Relaxed structures: Ti3VO8

The crystal structure of Ti3VO8 was changed from Cmmm (form 1) to P63mc or Cmmm (form 2). The composition was held, and the atoms and the lattice relaxed within each structure's symmetry.

Ti3VO8 (P63mc), spin-polarized, relaxed in PBEsol:
{"group": "P6_3mc", "cell": {"a": 5.871, "c": 8.772}, "sites": [["O", "2a", 0, 0, 0.3132], ["O", "2b", "1/3", "2/3", 0.0961], ["O", "6c", 0.0493, 0.5246, 0.3411], ["O", "6c", 0.1747, 0.3494, 0.6017], ["Ti", "6c", 0.168, 0.336, 0.2102], ["V", "2b", "1/3", "2/3", 0.4872]]}
